Relaxed structures: SrScPO

In SrScPO, a fraction x of the Sr atoms was replaced by Ca. Every composition used one cell of 8 atoms with 2 of these sites, and the atoms and the lattice relaxed.

SrScPO (Pmc21), relaxed in SG4 (VASP):
{"group": "Pmc2_1", "cell": {"a": 4.584, "b": 6.643, "c": 6.063}, "sites": [["O", "2b", 0.5, 0.3686, 0.9192], ["P", "2a", 0, 0.236, 0.4927], ["Sc", "2b", 0.5, 0.3746, 0.5871], ["Sr", "2a", 0, 0.2226, 0.999]]}

SrScPO (Pmc21), relaxed in LAK (VASP):
{"group": "Pmc2_1", "cell": {"a": 4.486, "b": 7.052, "c": 6.155}, "sites": [["O", "2b", 0.5, 0.3748, 0.9198], ["P", "2a", 0, 0.225, 0.4923], ["Sc", "2b", 0.5, 0.3778, 0.5865], ["Sr", "2a", 0, 0.2104, 0.9994]]}

SrScPO (Pmc21), relaxed in r2SCANh (VASP):
{"group": "Pmc2_1", "cell": {"a": 4.507, "b": 6.897, "c": 6.123}, "sites": [["O", "2b", 0.5, 0.3732, 0.9192], ["P", "2a", 0, 0.2302, 0.4923], ["Sc", "2b", 0.5, 0.3785, 0.5878], ["Sr", "2a", 0, 0.2148, 0.9988]]}

SrScPO (Pmc21), relaxed in LDA (SIESTA):
{"group": "Pmc2_1", "cell": {"a": 4.513, "b": 6.603, "c": 6.024}, "sites": [["O", "2b", 0.5, 0.3675, 0.9194], ["P", "2a", 0, 0.2354, 0.4919], ["Sc", "2b", 0.5, 0.3756, 0.5873], ["Sr", "2a", 0, 0.2215, 0.9994]]}

SrCaSc2P2O2 (Pm), relaxed in PBEsol (our DFT code):
{"group": "Pm", "cell": {"a": 5.981, "b": 4.43, "c": 6.639, "beta": 90.96}, "sites": [["Ca", "1a", 0.9916, 0, 0.785], ["O", "1b", 0.4262, 0.5, 0.3629], ["O", "1b", 0.9288, 0.5, 0.6469], ["P", "1a", 0.476, 0, 0.7613], ["P", "1a", 0.9896, 0, 0.2253], ["Sc", "1b", 0.0928, 0.5, 0.387], ["Sc", "1b", 0.5931, 0.5, 0.6222], ["Sr", "1a", 0.4979, 0, 0.2093]]}

SrCaSc2P2O2 (Pm), relaxed in SG4 (VASP):
{"group": "Pm", "cell": {"a": 5.972, "b": 4.526, "c": 6.504, "beta": 90.94}, "sites": [["Ca", "1a", 0.992, 0, 0.7768], ["O", "1b", 0.4254, 0.5, 0.3629], ["O", "1b", 0.9282, 0.5, 0.6472], ["P", "1a", 0.4787, 0, 0.7583], ["P", "1a", 0.991, 0, 0.2284], ["Sc", "1b", 0.0907, 0.5, 0.3811], ["Sc", "1b", 0.5914, 0.5, 0.6285], ["Sr", "1a", 0.4986, 0, 0.2168]]}

SrCaSc2P2O2 (Pm), relaxed in LAK (VASP):
{"group": "Pm", "cell": {"a": 6.06, "b": 4.399, "c": 6.96, "beta": 90.82}, "sites": [["Ca", "1a", 0.9937, 0, 0.7917], ["O", "1b", 0.4252, 0.5, 0.3712], ["O", "1b", 0.9284, 0.5, 0.6388], ["P", "1a", 0.4781, 0, 0.7728], ["P", "1a", 0.9917, 0, 0.214], ["Sc", "1b", 0.0894, 0.5, 0.3829], ["Sc", "1b", 0.5896, 0.5, 0.6246], ["Sr", "1a", 0.4999, 0, 0.2041]]}

SrCaSc2P2O2 (Pm), relaxed in r2SCANh (VASP):
{"group": "Pm", "cell": {"a": 6.037, "b": 4.406, "c": 6.828, "beta": 90.87}, "sites": [["Ca", "1a", 0.9924, 0, 0.7898], ["O", "1b", 0.4254, 0.5, 0.3676], ["O", "1b", 0.9283, 0.5, 0.6419], ["P", "1a", 0.4777, 0, 0.7658], ["P", "1a", 0.9897, 0, 0.2218], ["Sc", "1b", 0.0922, 0.5, 0.3869], ["Sc", "1b", 0.5926, 0.5, 0.621], ["Sr", "1a", 0.4977, 0, 0.2053]]}

SrCaSc2P2O2 (Pm), relaxed in LDA (SIESTA):
{"group": "Pm", "cell": {"a": 5.949, "b": 4.386, "c": 6.556, "beta": 91.01}, "sites": [["Ca", "1a", 0.9911, 0, 0.7851], ["O", "1b", 0.4269, 0.5, 0.3602], ["O", "1b", 0.9295, 0.5, 0.6509], ["P", "1a", 0.4732, 0, 0.758], ["P", "1a", 0.9887, 0, 0.2278], ["Sc", "1b", 0.0941, 0.5, 0.3891], ["Sc", "1b", 0.5942, 0.5, 0.6213], ["Sr", "1a", 0.4982, 0, 0.2076]]}

CaScPO (Pmma), unstable to distortion according to a learned potential, relaxed in PBEsol (our DFT code):
{"group": "Pmma", "cell": {"a": 5.996, "b": 3.95, "c": 6.486}, "sites": [["Ca", "2e", 0.25, 0, 0.8563], ["O", "2f", 0.25, 0.5, 0.7124], ["P", "2e", 0.25, 0, 0.3033], ["Sc", "2d", 0, 0.5, 0.5]]}

CaScPO (Pmma), unstable to distortion according to a learned potential, relaxed in r2SCAN (our DFT code):
{"group": "Pmma", "cell": {"a": 6.048, "b": 3.989, "c": 6.528}, "sites": [["Ca", "2e", 0.25, 0, 0.8551], ["O", "2f", 0.25, 0.5, 0.7107], ["P", "2e", 0.25, 0, 0.302], ["Sc", "2d", 0, 0.5, 0.5]]}

CaScPO (Pmma), unstable to distortion according to a learned potential, relaxed in SG4 (VASP):
{"group": "Pmma", "cell": {"a": 6.003, "b": 3.958, "c": 6.486}, "sites": [["Ca", "2e", 0.25, 0, 0.8568], ["O", "2f", 0.25, 0.5, 0.7132], ["P", "2e", 0.25, 0, 0.3045], ["Sc", "2d", 0, 0.5, 0.5]]}

CaScPO (Pmma), unstable to distortion according to a learned potential, relaxed in r2SCANh (VASP):
{"group": "Pmma", "cell": {"a": 6.056, "b": 3.989, "c": 6.545}, "sites": [["Ca", "2e", 0.25, 0, 0.8562], ["O", "2f", 0.25, 0.5, 0.7106], ["P", "2e", 0.25, 0, 0.3022], ["Sc", "2d", 0, 0.5, 0.5]]}
